Computed properties of HfW4NbC6 (P3m1)

This crystal was modelled from ZrTa4NbC6 (P3m1; itself made from TaC by substitution) by replacing Zr by Hf, then replacing Ta by W.

PBEsol: plane-wave DFT (VASP), gave the structure
PET-MAD-S 1.6: machine-learned potential, relaxed for itself
r2SCAN: meta-GGA DFT (VASP), relaxed for itself

Computing times, on virtual CPUs of a shared server
Method | k-points | One run
PBEsol (VASP) | 11×11×2 | 3.7 min on 1 CPU
r2SCAN (VASP) | 11×11×2 | 3.7 min on 2 CPUs
PET-MAD-S 1.6 | n/a | under 1 s on 1 CPU
One run is the wall time to compute the 12-atom cell from scratch, at fixed geometry with those k-points, plus any analysis of its bands, orbitals and charges, which differs between methods.

A machine-learned potential finds that this structure, once disturbed, distorts and gains at least 13 meV per atom. The density of states is a broadened average over interpolated bands, and can be 20% or more from the value at the Fermi level itself. The formation energy's elemental references include diamond-cubic C.

The crystal is trigonal (P3m1). Its primitive cell in POSCAR format:
HfW4NbC6
1.0
1.5575 2.6976 0
1.5575 -2.6976 0
0 0 -15.2387
C Hf Nb W
6 1 1 4
Direct
0.6667 0.3333 0.0892
0 0 0.2507
0.3333 0.6667 0.4127
0.6667 0.3333 0.5746
0 0 0.7458
0.3333 0.6667 0.9264
0.6667 0.3333 0.8356
0.3333 0.6667 0.6608
0 0 0.0051
0.3333 0.6667 0.1705
0.6667 0.3333 0.3307
0 0 0.498

Property | Method and value
Formation energy (eV/atom) | PBEsol gives −0.159, PET-MAD-S 1.6 gives −0.157, r2SCAN gives −0.127
Volume per atom (Å³) | PBEsol gives 10.67, PET-MAD-S 1.6 gives 10.84, r2SCAN gives 10.87
Bulk modulus (GPa) | PET-MAD-S 1.6 gives 289
Density of states within 0.4 eV of E_F (states/eV per atom) | PBEsol gives 0.43, r2SCAN gives 0.38

It has no band gap in PBEsol, and the states at the Fermi level are mainly W d.

At 0 K, PET-MAD-S 1.6 finds it unstable, with imaginary vibration in a supercell of 48 atoms (down to 136i cm⁻¹).